Relaxed structures: HfAuAl

Biaxial strain was applied to HfAuAl in the (001) plane. Positive strain is tensile. The atoms and the rest of the lattice relaxed, so that the only stress is the imposed one.

HfAuAl (F-43m), relaxed in SCAN (GPAW):
{"group": "F-43m", "cell": {"a": 6.205}, "sites": [["Al", "4b", 0, 0, 0.5], ["Au", "4c", 0.25, 0.25, 0.25], ["Hf", "4a", 0, 0, 0]]}

HfAuAl (F-43m), -0.5% biaxial strain in the (001) plane, relaxed in r2SCAN (VASP):
{"group": "I-4m2", "cell": {"a": 4.388, "c": 6.268}, "sites": [["Al", "2b", 0, 0, 0.5], ["Au", "2d", 0, 0.5, 0.75], ["Hf", "2a", 0, 0, 0]]}

HfAuAl (F-43m), -0.5% biaxial strain in the (001) plane, relaxed in PBEsol (Quantum ESPRESSO):
{"group": "I-4m2", "cell": {"a": 4.379, "c": 6.257}, "sites": [["Al", "2b", 0, 0, 0.5], ["Au", "2d", 0, 0.5, 0.75], ["Hf", "2a", 0, 0, 0]]}

HfAuAl (F-43m), -0.5% biaxial strain in the (001) plane, relaxed in LDA (GPAW):
{"group": "I-4m2", "cell": {"a": 4.344, "c": 6.206}, "sites": [["Al", "2b", 0, 0, 0.5], ["Au", "2d", 0, 0.5, 0.75], ["Hf", "2a", 0, 0, 0]]}

HfAuAl (F-43m), -0.5% biaxial strain in the (001) plane, relaxed in SCAN (GPAW):
{"group": "I-4m2", "cell": {"a": 4.366, "c": 6.235}, "sites": [["Al", "2b", 0, 0, 0.5], ["Au", "2d", 0, 0.5, 0.75], ["Hf", "2a", 0, 0, 0]]}

HfAuAl (F-43m), +0.5% biaxial strain in the (001) plane, relaxed in r2SCAN (VASP):
{"group": "I-4m2", "cell": {"a": 4.433, "c": 6.207}, "sites": [["Al", "2b", 0, 0, 0.5], ["Au", "2d", 0, 0.5, 0.75], ["Hf", "2a", 0, 0, 0]]}

HfAuAl (F-43m), +0.5% biaxial strain in the (001) plane, relaxed in PBEsol (Quantum ESPRESSO):
{"group": "I-4m2", "cell": {"a": 4.423, "c": 6.194}, "sites": [["Al", "2b", 0, 0, 0.5], ["Au", "2d", 0, 0.5, 0.75], ["Hf", "2a", 0, 0, 0]]}

HfAuAl (F-43m), +0.5% biaxial strain in the (001) plane, relaxed in LDA (GPAW):
{"group": "I-4m2", "cell": {"a": 4.387, "c": 6.142}, "sites": [["Al", "2b", 0, 0, 0.5], ["Au", "2d", 0, 0.5, 0.75], ["Hf", "2a", 0, 0, 0]]}

HfAuAl (F-43m), +0.5% biaxial strain in the (001) plane, relaxed in SCAN (GPAW):
{"group": "I-4m2", "cell": {"a": 4.409, "c": 6.175}, "sites": [["Al", "2b", 0, 0, 0.5], ["Au", "2d", 0, 0.5, 0.75], ["Hf", "2a", 0, 0, 0]]}

HfAuAl (F-43m), +1% biaxial strain in the (001) plane, relaxed in r2SCAN (VASP):
{"group": "I-4m2", "cell": {"a": 4.455, "c": 6.178}, "sites": [["Al", "2b", 0, 0, 0.5], ["Au", "2d", 0, 0.5, 0.75], ["Hf", "2a", 0, 0, 0]]}

HfAuAl (F-43m), +1% biaxial strain in the (001) plane, relaxed in PBEsol (Quantum ESPRESSO):
{"group": "I-4m2", "cell": {"a": 4.445, "c": 6.164}, "sites": [["Al", "2b", 0, 0, 0.5], ["Au", "2d", 0, 0.5, 0.75], ["Hf", "2a", 0, 0, 0]]}

HfAuAl (F-43m), +1% biaxial strain in the (001) plane, relaxed in LDA (GPAW):
{"group": "I-4m2", "cell": {"a": 4.409, "c": 6.111}, "sites": [["Al", "2b", 0, 0, 0.5], ["Au", "2c", 0, 0.5, 0.25], ["Hf", "2a", 0, 0, 0]]}

HfAuAl (F-43m), +1% biaxial strain in the (001) plane, relaxed in SCAN (GPAW):
{"group": "I-4m2", "cell": {"a": 4.431, "c": 6.146}, "sites": [["Al", "2b", 0, 0, 0.5], ["Au", "2d", 0, 0.5, 0.75], ["Hf", "2a", 0, 0, 0]]}

HfAuAl (F-43m), +1% biaxial strain in the (001) plane, other dimensions held, relaxed in r2SCAN (VASP):
{"group": "I-4m2", "cell": {"a": 4.455, "c": 6.237}, "sites": [["Al", "2b", 0, 0, 0.5], ["Au", "2d", 0, 0.5, 0.75], ["Hf", "2a", 0, 0, 0]]}

HfAuAl (F-43m), +1% biaxial strain in the (001) plane, other dimensions held, relaxed in PBEsol (Quantum ESPRESSO):
{"group": "I-4m2", "cell": {"a": 4.445, "c": 6.225}, "sites": [["Al", "2b", 0, 0, 0.5], ["Au", "2d", 0, 0.5, 0.75], ["Hf", "2a", 0, 0, 0]]}

HfAuAl (F-43m), +1% biaxial strain in the (001) plane, other dimensions held, relaxed in LDA (GPAW):
{"group": "I-4m2", "cell": {"a": 4.409, "c": 6.174}, "sites": [["Al", "2b", 0, 0, 0.5], ["Au", "2c", 0, 0.5, 0.25], ["Hf", "2a", 0, 0, 0]]}

HfAuAl (F-43m), +1% biaxial strain in the (001) plane, other dimensions held, relaxed in SCAN (GPAW):
{"group": "I-4m2", "cell": {"a": 4.431, "c": 6.205}, "sites": [["Al", "2b", 0, 0, 0.5], ["Au", "2d", 0, 0.5, 0.75], ["Hf", "2a", 0, 0, 0]]}
